Relaxed structures: K2Te

In K2Te, a fraction x of the K atoms was replaced by Rb. Every composition used one cell of 3 atoms with 2 of these sites, and the atoms and the lattice relaxed.

K2Te (Fm-3m), relaxed in rSCAN (GPAW):
{"group": "Fm-3m", "cell": {"a": 8.158}, "sites": [["K", "8c", 0.25, 0.25, 0.25], ["Te", "4a", 0, 0, 0]]}

K2Te (Fm-3m), relaxed in LDA (CP2K):
{"group": "Fm-3m", "cell": {"a": 7.961}, "sites": [["K", "8c", 0.25, 0.25, 0.25], ["Te", "4a", 0, 0, 0]]}

RbKTe (F-43m), relaxed in PBE (GPAW):
{"group": "F-43m", "cell": {"a": 8.425}, "sites": [["K", "4d", 0.25, 0.25, 0.75], ["Rb", "4c", 0.25, 0.25, 0.25], ["Te", "4a", 0, 0, 0]]}

RbKTe (F-43m), relaxed in rSCAN (GPAW):
{"group": "F-43m", "cell": {"a": 8.372}, "sites": [["K", "4d", 0.25, 0.25, 0.75], ["Rb", "4c", 0.25, 0.25, 0.25], ["Te", "4a", 0, 0, 0]]}

RbKTe (F-43m), relaxed in LDA (CP2K):
{"group": "F-43m", "cell": {"a": 8.148}, "sites": [["K", "4d", 0.25, 0.25, 0.75], ["Rb", "4c", 0.25, 0.25, 0.25], ["Te", "4a", 0, 0, 0]]}

Rb2Te (Fm-3m), relaxed in LDA (CP2K):
{"group": "Fm-3m", "cell": {"a": 8.31}, "sites": [["Rb", "8c", 0.25, 0.25, 0.25], ["Te", "4a", 0, 0, 0]]}
